Relaxed structures: Co

The outermost plane of Co on both faces of a (0001) film of Co was replaced by Al, Cu or Ir. The film has 5 atoms in its cell. They relaxed, at the in-plane lattice that an earlier step gave it.

A (0001) film of Co, about 10 Å thick, spin-polarized, relaxed in PBE (GPAW):
5
Lattice="2.4885 0 0 -1.2442 2.1551 0 0 0 21.0796" pbc="T T F"
Co 0 0 6.525
Co 1.244 0.718 8.491
Co 0 0 10.54
Co 0 1.437 12.588
Co 0 0 14.555

A (0001) film of Co, about 10 Å thick, with Al for the outermost Co, spin-polarized, relaxed in PBE (GPAW):
5
Lattice="2.4885 0 0 -1.2442 2.1551 0 0 0 20.9796" pbc="T T F"
Al 0 0 6.365
Co 1.244 0.718 8.479
Co 0 0 10.49
Co 0 1.437 12.5
Al 0 0 14.614

A (0001) film of Co, about 10 Å thick, with Cu for the outermost Co, spin-polarized, relaxed in PBE (GPAW):
5
Lattice="2.4885 0 0 -1.2442 2.1551 0 0 0 20.9796" pbc="T T F"
Cu 0 0 6.348
Co 1.244 0.718 8.479
Co 0 0 10.49
Co 0 1.437 12.501
Cu 0 0 14.631

A (0001) film of Co, about 10 Å thick, with Ir for the outermost Co, spin-polarized, relaxed in PBE (GPAW):
5
Lattice="2.4885 0 0 -1.2442 2.1551 0 0 0 20.9796" pbc="T T F"
Ir 0 0 6.286
Co 1.244 0.718 8.463
Co 0 0 10.49
Co 0 1.437 12.516
Ir 0 0 14.694
